Relaxed structures: Ge2BiSb3Te8

In Ge2BiSb3Te8, a fraction x of the Ge atoms was replaced by Sn. Every composition used one cell of 14 atoms with 2 of these sites, and the atoms and the lattice relaxed.

Ge2BiSb3Te8 (Pm), relaxed in r2SCAN (VASP):
{"group": "Pm", "cell": {"a": 7.385, "b": 4.296, "c": 14.237, "beta": 101.31}, "sites": [["Bi", "1a", 0.8593, 0, 0.5479], ["Ge", "1a", 0.9993, 0, 0.992], ["Ge", "1b", 0.49, 0.5, 0.0102], ["Sb", "1a", 0.1628, 0, 0.4236], ["Sb", "1b", 0.3645, 0.5, 0.59], ["Sb", "1b", 0.6244, 0.5, 0.4065], ["Te", "1a", 0.2894, 0, 0.9003], ["Te", "1a", 0.4334, 0, 0.2519], ["Te", "1a", 0.5765, 0, 0.7009], ["Te", "1a", 0.7144, 0, 0.1441], ["Te", "1b", 0.0666, 0.5, 0.6896], ["Te", "1b", 0.1972, 0.5, 0.134], ["Te", "1b", 0.7845, 0.5, 0.8968], ["Te", "1b", 0.9376, 0.5, 0.3121]]}

Ge2BiSb3Te8 (Pm), relaxed in PBE (VASP):
{"group": "Pm", "cell": {"a": 7.498, "b": 4.33, "c": 13.806, "beta": 101.19}, "sites": [["Bi", "1a", 0.8678, 0, 0.5606], ["Ge", "1a", 0.9995, 0, 0.9912], ["Ge", "1b", 0.4901, 0.5, 0.0056], ["Sb", "1a", 0.1567, 0, 0.4213], ["Sb", "1b", 0.3684, 0.5, 0.5879], ["Sb", "1b", 0.6266, 0.5, 0.4095], ["Te", "1a", 0.2848, 0, 0.8905], ["Te", "1a", 0.4345, 0, 0.2627], ["Te", "1a", 0.5766, 0, 0.7086], ["Te", "1a", 0.7058, 0, 0.1385], ["Te", "1b", 0.0745, 0.5, 0.701], ["Te", "1b", 0.1978, 0.5, 0.1323], ["Te", "1b", 0.7819, 0.5, 0.8875], ["Te", "1b", 0.935, 0.5, 0.3027]]}

SnGeBiSb3Te8 (Pm), relaxed in PBE (VASP):
{"group": "Pm", "cell": {"a": 7.628, "b": 4.363, "c": 13.764, "beta": 100.98}, "sites": [["Bi", "1a", 0.8748, 0, 0.5652], ["Ge", "1b", 0.4899, 0.5, 0.003], ["Sb", "1a", 0.148, 0, 0.4201], ["Sb", "1b", 0.3679, 0.5, 0.5808], ["Sb", "1b", 0.6329, 0.5, 0.4129], ["Sn", "1a", 0.9927, 0, 0.9974], ["Te", "1a", 0.2906, 0, 0.8865], ["Te", "1a", 0.4442, 0, 0.2747], ["Te", "1a", 0.5665, 0, 0.7023], ["Te", "1a", 0.7048, 0, 0.1393], ["Te", "1b", 0.0783, 0.5, 0.7], ["Te", "1b", 0.2091, 0.5, 0.1401], ["Te", "1b", 0.7636, 0.5, 0.8775], ["Te", "1b", 0.9367, 0.5, 0.3002]]}

Sn2BiSb3Te8 (Pm), relaxed in r2SCAN (VASP):
{"group": "Pm", "cell": {"a": 7.712, "b": 4.329, "c": 14.059, "beta": 100.53}, "sites": [["Bi", "1a", 0.8824, 0, 0.5661], ["Sb", "1a", 0.1392, 0, 0.4192], ["Sb", "1b", 0.3796, 0.5, 0.5541], ["Sb", "1b", 0.6347, 0.5, 0.4184], ["Sn", "1a", 0.9786, 0, 0.0046], ["Sn", "1b", 0.4845, 0.5, 0.0081], ["Te", "1a", 0.2682, 0, 0.8907], ["Te", "1a", 0.4595, 0, 0.291], ["Te", "1a", 0.5384, 0, 0.6792], ["Te", "1a", 0.7216, 0, 0.1484], ["Te", "1b", 0.0593, 0.5, 0.6922], ["Te", "1b", 0.2242, 0.5, 0.1481], ["Te", "1b", 0.7637, 0.5, 0.8867], ["Te", "1b", 0.9662, 0.5, 0.2931]]}

Sn2BiSb3Te8 (Pm), relaxed in PBE (VASP):
{"group": "Pm", "cell": {"a": 7.778, "b": 4.374, "c": 13.749, "beta": 100.9}, "sites": [["Bi", "1a", 0.8805, 0, 0.5714], ["Sb", "1a", 0.1404, 0, 0.4201], ["Sb", "1b", 0.3782, 0.5, 0.5651], ["Sb", "1b", 0.6317, 0.5, 0.4206], ["Sn", "1a", 0.9841, 0, 0.9999], ["Sn", "1b", 0.4894, 0.5, 0.0032], ["Te", "1a", 0.2716, 0, 0.8787], ["Te", "1a", 0.4493, 0, 0.2915], ["Te", "1a", 0.5529, 0, 0.6925], ["Te", "1a", 0.715, 0, 0.1446], ["Te", "1b", 0.0683, 0.5, 0.7015], ["Te", "1b", 0.2159, 0.5, 0.1438], ["Te", "1b", 0.7668, 0.5, 0.874], ["Te", "1b", 0.9559, 0.5, 0.2929]]}
